Relaxed structures: Ti3Sn

In Ti3Sn, one Sn atom in 8 was replaced by Zr, Nb or Ta. All runs used one cell of 32 atoms, in which the atoms and the lattice relaxed.

Zr substituting for Sn in Ti3Sn (Pm-3m), 1 in 8, relaxed in r2SCAN:
{"group": "Pm-3m", "cell": {"a": 8.32}, "sites": [["Sn", "1b", 0.5, 0.5, 0.5], ["Sn", "3c", 0, 0.5, 0.5], ["Sn", "3d", 0, 0, 0.5], ["Ti", "12i", 0, 0.2488, 0.2488], ["Ti", "12j", 0.25, 0.25, 0.5], ["Zr", "1a", 0, 0, 0]]}

Zr substituting for Sn in Ti3Sn (Pm-3m), 1 in 8, relaxed in PBEsol:
{"group": "Pm-3m", "cell": {"a": 8.234}, "sites": [["Sn", "1b", 0.5, 0.5, 0.5], ["Sn", "3c", 0, 0.5, 0.5], ["Sn", "3d", 0, 0, 0.5], ["Ti", "12i", 0, 0.249, 0.249], ["Ti", "12j", 0.2503, 0.2503, 0.5], ["Zr", "1a", 0, 0, 0]]}

Zr substituting for Sn in Ti3Sn (Pm-3m), 1 in 8, relaxed in r2SCAN+rVV10:
{"group": "Pm-3m", "cell": {"a": 8.293}, "sites": [["Sn", "1b", 0.5, 0.5, 0.5], ["Sn", "3c", 0, 0.5, 0.5], ["Sn", "3d", 0, 0, 0.5], ["Ti", "12i", 0, 0.2488, 0.2488], ["Ti", "12j", 0.25, 0.25, 0.5], ["Zr", "1a", 0, 0, 0]]}

Zr substituting for Sn in Ti3Sn (Pm-3m), 1 in 8, relaxed in HSE06:
{"group": "Pm-3m", "cell": {"a": 8.303}, "sites": [["Sn", "1b", 0.5, 0.5, 0.5], ["Sn", "3c", 0, 0.5, 0.5], ["Sn", "3d", 0, 0, 0.5], ["Ti", "12i", 0, 0.2483, 0.2483], ["Ti", "12j", 0.2497, 0.2497, 0.5], ["Zr", "1a", 0, 0, 0]]}

Nb substituting for Sn in Ti3Sn (Pm-3m), 1 in 8, relaxed in r2SCAN:
{"group": "Pm-3m", "cell": {"a": 8.299}, "sites": [["Nb", "1a", 0, 0, 0], ["Sn", "1b", 0.5, 0.5, 0.5], ["Sn", "3c", 0, 0.5, 0.5], ["Sn", "3d", 0, 0, 0.5], ["Ti", "12i", 0, 0.2451, 0.2451], ["Ti", "12j", 0.2489, 0.2489, 0.5]]}

Nb substituting for Sn in Ti3Sn (Pm-3m), 1 in 8, relaxed in PBEsol:
{"group": "Pm-3m", "cell": {"a": 8.216}, "sites": [["Nb", "1a", 0, 0, 0], ["Sn", "1b", 0.5, 0.5, 0.5], ["Sn", "3c", 0, 0.5, 0.5], ["Sn", "3d", 0, 0, 0.5], ["Ti", "12i", 0, 0.2453, 0.2453], ["Ti", "12j", 0.249, 0.249, 0.5]]}

Nb substituting for Sn in Ti3Sn (Pm-3m), 1 in 8, relaxed in r2SCAN+rVV10:
{"group": "Pm-3m", "cell": {"a": 8.274}, "sites": [["Nb", "1a", 0, 0, 0], ["Sn", "1b", 0.5, 0.5, 0.5], ["Sn", "3c", 0, 0.5, 0.5], ["Sn", "3d", 0, 0, 0.5], ["Ti", "12i", 0, 0.2452, 0.2452], ["Ti", "12j", 0.2489, 0.2489, 0.5]]}

Nb substituting for Sn in Ti3Sn (Pm-3m), 1 in 8, relaxed in HSE06:
{"group": "Pm-3m", "cell": {"a": 8.283}, "sites": [["Nb", "1a", 0, 0, 0], ["Sn", "1b", 0.5, 0.5, 0.5], ["Sn", "3c", 0, 0.5, 0.5], ["Sn", "3d", 0, 0, 0.5], ["Ti", "12i", 0, 0.2448, 0.2448], ["Ti", "12j", 0.2488, 0.2488, 0.5]]}

Ta substituting for Sn in Ti3Sn (Pm-3m), 1 in 8, relaxed in r2SCAN:
{"group": "Pm-3m", "cell": {"a": 8.301}, "sites": [["Sn", "1b", 0.5, 0.5, 0.5], ["Sn", "3c", 0, 0.5, 0.5], ["Sn", "3d", 0, 0, 0.5], ["Ta", "1a", 0, 0, 0], ["Ti", "12i", 0, 0.2442, 0.2442], ["Ti", "12j", 0.2487, 0.2487, 0.5]]}

Ta substituting for Sn in Ti3Sn (Pm-3m), 1 in 8, relaxed in PBEsol:
{"group": "Pm-3m", "cell": {"a": 8.218}, "sites": [["Sn", "1b", 0.5, 0.5, 0.5], ["Sn", "3c", 0, 0.5, 0.5], ["Sn", "3d", 0, 0, 0.5], ["Ta", "1a", 0, 0, 0], ["Ti", "12i", 0, 0.2446, 0.2446], ["Ti", "12j", 0.2488, 0.2488, 0.5]]}

Ta substituting for Sn in Ti3Sn (Pm-3m), 1 in 8, relaxed in r2SCAN+rVV10:
{"group": "Pm-3m", "cell": {"a": 8.275}, "sites": [["Sn", "1b", 0.5, 0.5, 0.5], ["Sn", "3c", 0, 0.5, 0.5], ["Sn", "3d", 0, 0, 0.5], ["Ta", "1a", 0, 0, 0], ["Ti", "12i", 0, 0.2443, 0.2443], ["Ti", "12j", 0.2487, 0.2487, 0.5]]}

Ta substituting for Sn in Ti3Sn (Pm-3m), 1 in 8, relaxed in HSE06:
{"group": "Pm-3m", "cell": {"a": 8.287}, "sites": [["Sn", "1b", 0.5, 0.5, 0.5], ["Sn", "3c", 0, 0.5, 0.5], ["Sn", "3d", 0, 0, 0.5], ["Ta", "1a", 0, 0, 0], ["Ti", "12i", 0, 0.244, 0.244], ["Ti", "12j", 0.2488, 0.2488, 0.5]]}

Ta substituting for Sn in Ti3Sn (Pm-3m), 1 in 8, relaxed in HISS:
{"group": "Pm-3m", "cell": {"a": 8.282}, "sites": [["Sn", "1b", 0.5, 0.5, 0.5], ["Sn", "3c", 0, 0.5, 0.5], ["Sn", "3d", 0, 0, 0.5], ["Ta", "1a", 0, 0, 0], ["Ti", "12i", 0, 0.2436, 0.2436], ["Ti", "12j", 0.2494, 0.2494, 0.5]]}
